LaVTaO6 (P312)

LaVTaO6 was built from LaTiSbO6 (P312) by replacing Sb by Ta, then replacing Ti by V.

PBE: plane-wave DFT (VASP), gave the structure
PET-OMat-S: machine-learned potential, relaxed for itself

Computing times, on virtual CPUs of a shared server
Method | k-points | One run
PBE (VASP) | 7×7×6 | 4.9 min on 2 CPUs
r2SCAN (VASP) | 7×7×6 | 3 min on 8 CPUs
PET-OMat-S | n/a | under 1 s on 1 CPU
One run is the wall time to compute the 9-atom cell from scratch, at fixed geometry with those k-points, plus any analysis of its bands, orbitals and charges, which differs between methods.

The density of states is a broadened average over interpolated bands, and can be 20% or more from the value at the Fermi level itself. PBE often misses the gap of magnetic compounds like this one. The spins were started parallel, and another order may lie lower.

Method | Formation energy (eV/atom) | Spin moment per atom (μB) | Volume per atom (Å³) | Density of states at E_F (states/eV per atom)
PBE | −2.927 | 0.11 | 13.60 | 0.73
PET-OMat-S | n/a | n/a | 13.72 | n/a

It has no band gap in PBE, and the states at the Fermi level are mainly V d. Local-orbital PBE in the program CP2K has no result, as it didn't converge within the allowed steps.

At 0 K, PET-OMat-S finds it unstable, with imaginary vibration at the zone centre (down to 184i cm⁻¹).

The crystal is trigonal (P312). Its primitive cell in extended XYZ format, in Å:
9
Lattice="5.2033 0 0 -2.6016 4.5062 0 0 0 5.2211" pbc="T T T"
O 1.666 2.821 3.702
O 4.212 1.653 3.702
O 1.928 0.032 3.702
O 0.992 1.653 1.519
O 3.538 2.821 1.519
O 3.276 0.032 1.519
V 2.602 1.502 2.611
Ta 0 3.004 2.611
La 0 0 0